Relaxed structures: MgTiO3

In MgTiO3, a fraction x of the Ti atoms was replaced by Ge. Every composition used one cell of 10 atoms with 2 of these sites, and the atoms and the lattice relaxed.

MgTiO3 (R-3), relaxed in AM05 (SIESTA):
{"group": "R-3", "cell": {"a": 5.076, "c": 13.923}, "sites": [["Mg", "6c", 0, 0, 0.1443], ["O", "18f", 0.0178, 0.3749, 0.9203], ["Ti", "6c", 0, 0, 0.3562]]}

Mg2TiGeO6 (R3), relaxed in r2SCAN (VASP):
{"group": "R3", "cell": {"a": 5.009, "c": 13.754}, "sites": [["Ge", "3a", 0, 0, 0.6495], ["Mg", "3a", 0, 0, 0.1454], ["Mg", "3a", 0, 0, 0.8583], ["O", "9b", 0.012, 0.6379, 0.9202], ["O", "9b", 0.0418, 0.3616, 0.411], ["Ti", "3a", 0, 0, 0.3533]]}

Mg2TiGeO6 (R3), relaxed in AM05 (SIESTA):
{"group": "R3", "cell": {"a": 5.057, "c": 13.845}, "sites": [["Ge", "3a", 0, 0, 0.6477], ["Mg", "3a", 0, 0, 0.1437], ["Mg", "3a", 0, 0, 0.8588], ["O", "9b", 0.0169, 0.6388, 0.9204], ["O", "9b", 0.0447, 0.3584, 0.4114], ["Ti", "3a", 0, 0, 0.3545]]}

MgGeO3 (R-3), relaxed in AM05 (SIESTA):
{"group": "R-3", "cell": {"a": 5.017, "c": 13.841}, "sites": [["Ge", "6c", 0, 0, 0.3476], ["Mg", "6c", 0, 0, 0.1403], ["O", "18f", 0.02, 0.3788, 0.9218]]}
